Computed properties of HgAg4 (Immm)

HgAg4 was built from AuAg4 (Immm) by replacing Au by Hg. Relaxed with r2SCAN (VASP) in place of r2SCAN (our DFT code), this cell has proportions that differ by 4%, so its geometry is uncertain.

Our DFT code relaxed the cell in r2SCAN, with our DFT code's soft PAW datasets, plane waves to 500 eV, Gaussian smearing of 0.1 eV. A copy was also relaxed with PBEsol (our DFT code), the machine-learned potential SevenNet-l3i5 and r2SCAN+rVV10 (our DFT code).

Computing times, on virtual CPUs of a shared AMD EPYC server
Method | k-points | One run
r2SCAN (our DFT code) | 14×14×14 | 1.9 min on 2 CPUs
r2SCAN (VASP) | 14×14×14 | not given
PBEsol (our DFT code) | 14×14×14 | 1.9 min on 1 CPU
r2SCAN+rVV10 (our DFT code) | 14×14×14 | 60 s on 2 CPUs
HSE06 (our DFT code) | 11×11×11 | 58 s on 16 CPUs
HSE12 (our DFT code) | 11×11×11 | 64 s on 16 CPUs
SevenNet-l3i5 | n/a | under 1 s on 1 CPU
One run is the wall time to compute the 5-atom cell from scratch, at fixed geometry with those k-points, plus any analysis of its bands, orbitals and charges, which differs between methods.

r2SCAN: This metal's shear constants change too much with the k-mesh or smearing to give. The density of states is a broadened average over interpolated bands, and can be 20% or more from the value at the Fermi level itself.

data_HgAg4
_symmetry_space_group_name_H-M 'Immm'
_symmetry_Int_Tables_number 71
_cell_length_a 2.958
_cell_length_b 4.146
_cell_length_c 14.804
_cell_angle_alpha 90
_cell_angle_beta 90
_cell_angle_gamma 90
loop_
_atom_site_label
_atom_site_fract_x
_atom_site_fract_y
_atom_site_fract_z
Ag1 0 0 0.2021
Ag2 0 0 0.3954
Hg1 0 0 0

Property | r2SCAN | PBEsol | SevenNet-l3i5 | r2SCAN+rVV10
Formation energy (eV/atom) | 0.019 | 0.000 | 0.023 | 0.009
Volume per atom (Å³) | 18.16 | 17.43 | 19.05 | 17.74
Bulk modulus (GPa) | 92 | 110 | 83 | n/a
Density of states at E_F (states/eV per atom) | 0.28 | 0.28 | n/a | 0.28
Shear modulus (GPa) | n/a | 29 | 10 | n/a
Debye temperature from elasticity (K) | n/a | 201 | 123 | n/a
Highest phonon at Γ (cm⁻¹) | n/a | 156 | 124 | n/a

It has no band gap in r2SCAN. It has none in HSE06 or HSE12 either.

At 0 K, PBEsol finds no imaginary vibration at the zone centre.